TiCrNiAl (F-43m)

This crystal was built from TiFeNiAl (F-43m) by replacing Fe by Cr.

Structure relaxed by r2SCAN in our DFT code. Also run on that structure: the hybrid HSE06 (VASP) and PBEsol+SOC (VASP). Relaxed separately: PBEsol (our DFT code).

Computing times, on virtual CPUs of a shared Intel Xeon server
Method | k-points | One run
r2SCAN (our DFT code) | 10×10×10 | 69 s on 1 CPU
PBEsol (our DFT code) | 10×10×10 | 58 s on 1 CPU
PBEsol+SOC (VASP) | 10×10×10 | not given
r2SCAN+rVV10 (VASP) | 10×10×10 | not given
OFR2 (VASP) | 10×10×10 | not given
HSE06 (VASP) | 8×8×8 | not given
HSE03 (VASP) | 6×6×6 | not given
RPA@PBEsol (VASP) | n/a | not given
PBEsol+DMFT (w2dynamics) | 18×18×18 | not given
One run is the wall time to compute the 4-atom cell from scratch, at fixed geometry with those k-points, plus any analysis of its bands, orbitals and charges, which differs between methods. HSE06 (VASP) takes its exact exchange from every second k-point along each axis. The RPA's time for a cell covers about twenty starts of its program, on the primitive cell and several k-meshes, which count as one run. DMFT's k-points and times are for primitive cells, which can have fewer atoms, and one run covers its bands and all the iterations of its loop.

The density of states is a broadened average over interpolated bands, and can be 20% or more from the value at the Fermi level itself. The spins were started parallel, and another order may lie lower.

{"space_group": "F-43m (No. 216)", "abc_angstrom": [6.073, 6.073, 6.073], "angles": [90, 90, 90], "sites": [["Al", "4b", 0, 0, 0.5], ["Ti", "4a", 0, 0, 0], ["Cr", "4c", 0.25, 0.25, 0.25], ["Ni", "4d", 0.25, 0.25, 0.75]]}

Band gap (eV): r2SCAN gives 0.08, HSE06 gives 0.21, PBEsol gives 0.00, PBEsol+SOC gives 0.00
Formation energy (eV/atom): r2SCAN gives −0.310, PBEsol gives −0.211
Spin moment per atom (μB): r2SCAN gives 1.25, HSE06 gives 1.25, PBEsol gives 0.27, PBEsol+SOC gives 0.42
Volume per atom (Å³): r2SCAN gives 14.00, PBEsol gives 12.77
Bulk modulus (GPa): PBEsol gives 167
Density of states at E_F (states/eV per atom): PBEsol gives 1.47, PBEsol+SOC gives 1.83
Shear modulus (GPa): PBEsol gives 55

The r2SCAN gap is so narrow that the bands may be crossed or inverted. OFR2 in the program VASP disagrees on the density of states at E_F, giving 0.80 states/eV per atom. The hybrid HSE06 in our DFT code has no result, as its electronic state failed the program's own checks. The hybrid HSE03 in our DFT code has no result, as its electronic state failed the program's own checks. Dynamical mean-field theory (PBEsol+DMFT in w2dynamics; U = 4.5 eV and J = 0.7 eV on Cr d; U = 8.5 eV and J = 0.93 eV on Ni d; U = 3.7 eV and J = 0.57 eV on Ti d) describes the paramagnet at 600 K. Such results depend on U and J. The paramagnet is a bad metal, in which d electrons of Cr scatter too strongly to form quasiparticles, so it has no mass enhancement. It has unscreened d moments of up to 2.3 μB.

At 0 K, r2SCAN finds no imaginary vibration at the zone centre. The RPA's numerical error is about 5 meV per atom in a crystal with a clear gap and 15 in one without (40 in a magnetic metal), or at times three times that, so it doesn't resolve smaller differences. Its formation energies count from magnetic elements whose own energies can be 0.1 to 0.2 eV per atom off. In RPA@PBEsol (VASP), at the r2SCAN geometry and so with some strain energy, this crystal's formation energy from the elements is −0.204 eV/atom.